YMnS3 (Pm-3m)

YMnS3 was modelled from YTiS3 (Pm-3m; itself made from LaAlO3 by substitution) by replacing Ti by Mn.

The geometry is from PBEsol (VASP, 500 eV cutoff) under symmetry constraints. Values from the machine-learned potential PET-OMat-S follow a separate relaxation.

Computing times, on virtual CPUs of a shared server
Method | k-points | One run
PBEsol (VASP) | 8×8×8 | 3.9 min on 1 CPU
PET-OMat-S | n/a | under 1 s on 1 CPU
One run is the wall time to compute the 5-atom cell from scratch, at fixed geometry with those k-points, plus any analysis of its bands, orbitals and charges, which differs between methods.

A machine-learned potential finds that this structure, once disturbed, distorts and gains at least 416 meV per atom. The density of states is a broadened average over interpolated bands, and can be 20% or more from the value at the Fermi level itself. The formation energy's elemental references include antiferromagnetic fcc Mn and the S8 molecule. Bulk YMnS3 was computed with parallel spins. At its relaxed geometry under PBEsol, the lower of two antiparallel starts ends about 70 meV per magnetic atom higher, and no other order was tried.

Property | Method and value
Formation energy (eV/atom) | PBEsol gives −0.982, PET-OMat-S gives −0.933
Spin moment per atom (μB) | PBEsol gives 0.73
Volume per atom (Å³) | PBEsol gives 18.47, PET-OMat-S gives 19.36
Bulk modulus (GPa) | PET-OMat-S gives 59
Density of states at E_F (states/eV per atom) | PBEsol gives 0.27

It has no band gap in PBEsol, and the states at the Fermi level are mainly Mn d and S p.

At 0 K, PET-OMat-S finds it unstable, with imaginary vibration at the zone centre (down to 167i cm⁻¹).

{"space_group": "Pm-3m (No. 221)", "abc_angstrom": [4.52, 4.52, 4.52], "angles": [90, 90, 90], "sites": [["S", "3d", 0, 0, 0.5], ["Mn", "1a", 0, 0, 0], ["Y", "1b", 0.5, 0.5, 0.5]]}